Relaxed structures: AlN

The outermost plane of Al on both faces of a (110) film of AlN was replaced by Ga or In. The film has 12 atoms in its cell. They relaxed, at the in-plane lattice that an earlier step gave it.

A (110) film of AlN, about 9 Å thick, relaxed in PBEsol (VASP):
12
Lattice="2.8592 0 0 0 4.0436 0 0 0 20.1503" pbc="T T F"
N 1.43 0 6.537
Al 1.43 2.022 6.628
Al 0 0 7.83
N 0 2.022 7.913
N 1.43 0 9.372
Al 1.43 2.022 9.409
Al 0 0 10.741
N 0 2.022 10.779
N 1.43 0 12.238
Al 1.43 2.022 12.321
Al 0 0 13.523
N 0 2.022 13.613

A (110) film of AlN, about 9 Å thick, with Ga for the outermost Al, relaxed in PBEsol (VASP):
12
Lattice="2.8592 0 0 0 4.0436 0 0 0 20.0712" pbc="T T F"
N 1.43 0 6.513
Ga 1.43 2.022 6.456
Al 0 0 7.822
N 0 2.022 7.897
N 1.43 0 9.332
Al 1.43 2.022 9.352
Al 0 0 10.719
N 0 2.022 10.739
N 1.43 0 12.174
Al 1.43 2.022 12.249
Ga 0 0 13.615
N 0 2.022 13.558

A (110) film of AlN, about 9 Å thick, with In for the outermost Al, relaxed in PBEsol (VASP):
12
Lattice="2.8592 0 0 0 4.0436 0 0 0 20.0712" pbc="T T F"
In 1.43 2.022 6.157
N 1.43 0 6.496
Al 0 0 7.874
N 0 2.022 7.937
N 1.43 0 9.326
Al 1.43 2.022 9.32
N 0 2.022 10.745
Al 0 0 10.751
N 1.43 0 12.134
Al 1.43 2.022 12.197
N 0 2.022 13.575
In 0 0 13.914
